Relaxed structures: Sn2GeSi

In Sn2GeSi, every Si atom was replaced by C or Pb. Each began in the structure of Sn2GeSi, and the atoms and the lattice relaxed within its symmetry.

Sn2GeSi (Pm), relaxed in PBEsol (VASP):
{"group": "Pm", "cell": {"a": 7.415, "b": 4.273, "c": 14.038, "beta": 90.21}, "sites": [["Ge", "1a", 0.0137, 0, 0.8981], ["Ge", "1b", 0.1893, 0.5, 0.355], ["Ge", "1b", 0.4818, 0.5, 0.9001], ["Ge", "1b", 0.5015, 0.5, 0.4163], ["Si", "1a", 0.334, 0, 0.849], ["Si", "1a", 0.6637, 0, 0.1504], ["Si", "1b", 0.512, 0.5, 0.5915], ["Si", "1b", 0.8097, 0.5, 0.6524], ["Sn", "1a", 0.0104, 0, 0.4058], ["Sn", "1a", 0.3499, 0, 0.6606], ["Sn", "1a", 0.656, 0, 0.3381], ["Sn", "1a", 0.9843, 0, 0.6019], ["Sn", "1a", 0.9892, 0, 0.0876], ["Sn", "1b", 0.1709, 0.5, 0.1678], ["Sn", "1b", 0.508, 0.5, 0.0868], ["Sn", "1b", 0.8256, 0.5, 0.8386]]}

Sn2GeSi (Pm), relaxed in WC (SIESTA):
{"group": "Pm", "cell": {"a": 7.448, "b": 4.288, "c": 14.084, "beta": 90.18}, "sites": [["Ge", "1a", 0.0136, 0, 0.898], ["Ge", "1b", 0.1891, 0.5, 0.3551], ["Ge", "1b", 0.4818, 0.5, 0.9001], ["Ge", "1b", 0.5014, 0.5, 0.4162], ["Si", "1a", 0.3337, 0, 0.8489], ["Si", "1a", 0.6639, 0, 0.1502], ["Si", "1b", 0.5119, 0.5, 0.5916], ["Si", "1b", 0.8098, 0.5, 0.6524], ["Sn", "1a", 0.0102, 0, 0.406], ["Sn", "1a", 0.3499, 0, 0.6605], ["Sn", "1a", 0.6561, 0, 0.3379], ["Sn", "1a", 0.9841, 0, 0.6023], ["Sn", "1a", 0.9891, 0, 0.0878], ["Sn", "1b", 0.1712, 0.5, 0.1676], ["Sn", "1b", 0.5087, 0.5, 0.087], ["Sn", "1b", 0.8256, 0.5, 0.8385]]}

Sn2GeC (Pm), unstable to distortion according to a learned potential, relaxed in PBE (GPAW):
{"group": "Pm", "cell": {"a": 6.812, "b": 3.394, "c": 15.057, "beta": 97.45}, "sites": [["C", "1a", 0.3545, 0, 0.1653], ["C", "1a", 0.6506, 0, 0.8964], ["C", "1b", 0.597, 0.5, 0.3732], ["C", "1b", 0.796, 0.5, 0.354], ["Ge", "1a", 0.0717, 0, 0.1098], ["Ge", "1b", 0.2137, 0.5, 0.556], ["Ge", "1b", 0.4799, 0.5, 0.1212], ["Ge", "1b", 0.5623, 0.5, 0.5066], ["Sn", "1a", 0.0136, 0, 0.414], ["Sn", "1a", 0.3806, 0, 0.3166], ["Sn", "1a", 0.5567, 0, 0.748], ["Sn", "1a", 0.8433, 0, 0.6124], ["Sn", "1a", 0.9743, 0, 0.9212], ["Sn", "1b", 0.1731, 0.5, 0.7577], ["Sn", "1b", 0.4839, 0.5, 0.9384], ["Sn", "1b", 0.8488, 0.5, 0.2091]]}

Sn2GeC (Pm), unstable to distortion according to a learned potential, relaxed in PBEsol (VASP):
{"group": "Pm", "cell": {"a": 6.687, "b": 3.36, "c": 14.855, "beta": 98.35}, "sites": [["C", "1a", 0.3551, 0, 0.1637], ["C", "1a", 0.642, 0, 0.8917], ["C", "1b", 0.5986, 0.5, 0.3736], ["C", "1b", 0.8018, 0.5, 0.3555], ["Ge", "1a", 0.0676, 0, 0.1072], ["Ge", "1b", 0.2201, 0.5, 0.5604], ["Ge", "1b", 0.482, 0.5, 0.1203], ["Ge", "1b", 0.5691, 0.5, 0.5084], ["Sn", "1a", 0.0209, 0, 0.4164], ["Sn", "1a", 0.3803, 0, 0.3162], ["Sn", "1a", 0.5456, 0, 0.7412], ["Sn", "1a", 0.8539, 0, 0.615], ["Sn", "1a", 0.9706, 0, 0.9192], ["Sn", "1b", 0.1591, 0.5, 0.7639], ["Sn", "1b", 0.4786, 0.5, 0.9372], ["Sn", "1b", 0.8548, 0.5, 0.2101]]}

Sn2GeC (Pm), unstable to distortion according to a learned potential, relaxed in WC (SIESTA):
{"group": "Pm", "cell": {"a": 6.732, "b": 3.378, "c": 14.953, "beta": 98.08}, "sites": [["C", "1a", 0.3535, 0, 0.1642], ["C", "1a", 0.6418, 0, 0.8933], ["C", "1b", 0.5988, 0.5, 0.3736], ["C", "1b", 0.8036, 0.5, 0.3541], ["Ge", "1a", 0.0676, 0, 0.1078], ["Ge", "1b", 0.2205, 0.5, 0.5591], ["Ge", "1b", 0.4789, 0.5, 0.12], ["Ge", "1b", 0.5708, 0.5, 0.5082], ["Sn", "1a", 0.0216, 0, 0.415], ["Sn", "1a", 0.3822, 0, 0.3167], ["Sn", "1a", 0.5481, 0, 0.7423], ["Sn", "1a", 0.8541, 0, 0.6149], ["Sn", "1a", 0.971, 0, 0.9203], ["Sn", "1b", 0.1607, 0.5, 0.7641], ["Sn", "1b", 0.4767, 0.5, 0.9382], ["Sn", "1b", 0.8501, 0.5, 0.2082]]}

Sn2GePb (Pm), relaxed in PBE (GPAW):
{"group": "Pm", "cell": {"a": 7.965, "b": 4.594, "c": 15.194, "beta": 90.03}, "sites": [["Ge", "1a", 0.9968, 0, 0.9132], ["Ge", "1b", 0.1774, 0.5, 0.3424], ["Ge", "1b", 0.4841, 0.5, 0.3977], ["Ge", "1b", 0.5045, 0.5, 0.9093], ["Pb", "1a", 0.3331, 0, 0.853], ["Pb", "1a", 0.6663, 0, 0.156], ["Pb", "1b", 0.4921, 0.5, 0.5797], ["Pb", "1b", 0.8332, 0.5, 0.6607], ["Sn", "1a", 0.0059, 0, 0.5873], ["Sn", "1a", 0.0073, 0, 0.0901], ["Sn", "1a", 0.0136, 0, 0.3992], ["Sn", "1a", 0.3309, 0, 0.6584], ["Sn", "1a", 0.6542, 0, 0.3493], ["Sn", "1b", 0.1707, 0.5, 0.1611], ["Sn", "1b", 0.4956, 0.5, 0.0842], ["Sn", "1b", 0.8343, 0.5, 0.8583]]}

Sn2GePb (Pm), relaxed in PBEsol (VASP):
{"group": "Pm", "cell": {"a": 7.854, "b": 4.527, "c": 14.985, "beta": 90.04}, "sites": [["Ge", "1a", 0.9959, 0, 0.9128], ["Ge", "1b", 0.1775, 0.5, 0.3425], ["Ge", "1b", 0.4844, 0.5, 0.3974], ["Ge", "1b", 0.5044, 0.5, 0.9091], ["Pb", "1a", 0.3324, 0, 0.8529], ["Pb", "1a", 0.6666, 0, 0.1564], ["Pb", "1b", 0.4927, 0.5, 0.5797], ["Pb", "1b", 0.8324, 0.5, 0.6607], ["Sn", "1a", 0.006, 0, 0.5875], ["Sn", "1a", 0.0069, 0, 0.09], ["Sn", "1a", 0.014, 0, 0.3993], ["Sn", "1a", 0.3315, 0, 0.6587], ["Sn", "1a", 0.655, 0, 0.3496], ["Sn", "1b", 0.1707, 0.5, 0.1612], ["Sn", "1b", 0.4958, 0.5, 0.0843], ["Sn", "1b", 0.8338, 0.5, 0.8578]]}

Sn2GePb (Pm), relaxed in WC (SIESTA):
{"group": "Pm", "cell": {"a": 7.895, "b": 4.55, "c": 15.07, "beta": 90.03}, "sites": [["Ge", "1a", 0.9966, 0, 0.913], ["Ge", "1b", 0.1772, 0.5, 0.3424], ["Ge", "1b", 0.484, 0.5, 0.3972], ["Ge", "1b", 0.5046, 0.5, 0.9091], ["Pb", "1a", 0.3328, 0, 0.8531], ["Pb", "1a", 0.6665, 0, 0.1565], ["Pb", "1b", 0.4924, 0.5, 0.5793], ["Pb", "1b", 0.8328, 0.5, 0.661], ["Sn", "1a", 0.0062, 0, 0.5872], ["Sn", "1a", 0.0071, 0, 0.0901], ["Sn", "1a", 0.0135, 0, 0.399], ["Sn", "1a", 0.3313, 0, 0.6588], ["Sn", "1a", 0.6548, 0, 0.3496], ["Sn", "1b", 0.1705, 0.5, 0.1613], ["Sn", "1b", 0.4955, 0.5, 0.0842], ["Sn", "1b", 0.8343, 0.5, 0.8581]]}
